Trigonal Mo3Cr3Ge2 from first principles

This crystal was derived from Mo3Cr3Si2 (R32) by replacing Si by Ge.

We optimised the atoms and lattice with plane-wave PBEsol in GPAW, keeping the symmetry. For comparison we relaxed it with the machine-learned potential PET-OMat-S and r2SCAN (VASP).

Computing times, on virtual CPUs of a shared server
Method | k-points | One run
PBEsol (GPAW) | 8×8×8 | 3.2 min on 2 CPUs
r2SCAN (VASP) | 8×8×8 | not given
PET-OMat-S | n/a | under 1 s on 1 CPU
One run is the wall time to compute the 8-atom cell from scratch, at fixed geometry with those k-points, plus any analysis of its bands, orbitals and charges, which differs between methods.

The density of states is a broadened average over interpolated bands, and can be 20% or more from the value at the Fermi level itself. The properties listed below are for a state with no moment on Cr.

Formation energy (eV/atom): PET-OMat-S gives −0.072, r2SCAN gives 0.013
Volume per atom (Å³): PBEsol gives 13.29, PET-OMat-S gives 13.67, r2SCAN gives 13.49
Bulk modulus (GPa): PET-OMat-S gives 238
Density of states at E_F (states/eV per atom): PBEsol gives 0.68, r2SCAN gives 0.63

It has no band gap in PBEsol, and the states at the Fermi level are mainly Cr d and Mo d.

At 0 K, PET-OMat-S finds no imaginary vibration in a supercell of 64 atoms.

data_Mo3Cr3Ge2
_symmetry_space_group_name_H-M 'R32'
_symmetry_Int_Tables_number 155
_cell_length_a 6.707
_cell_length_b 6.707
_cell_length_c 8.187
_cell_angle_alpha 90
_cell_angle_beta 90
_cell_angle_gamma 120
loop_
_atom_site_label
_atom_site_fract_x
_atom_site_fract_y
_atom_site_fract_z
Ge1 0 0 0.2401
Cr1 0 0.7471 0
Mo1 0 0.2483 0.5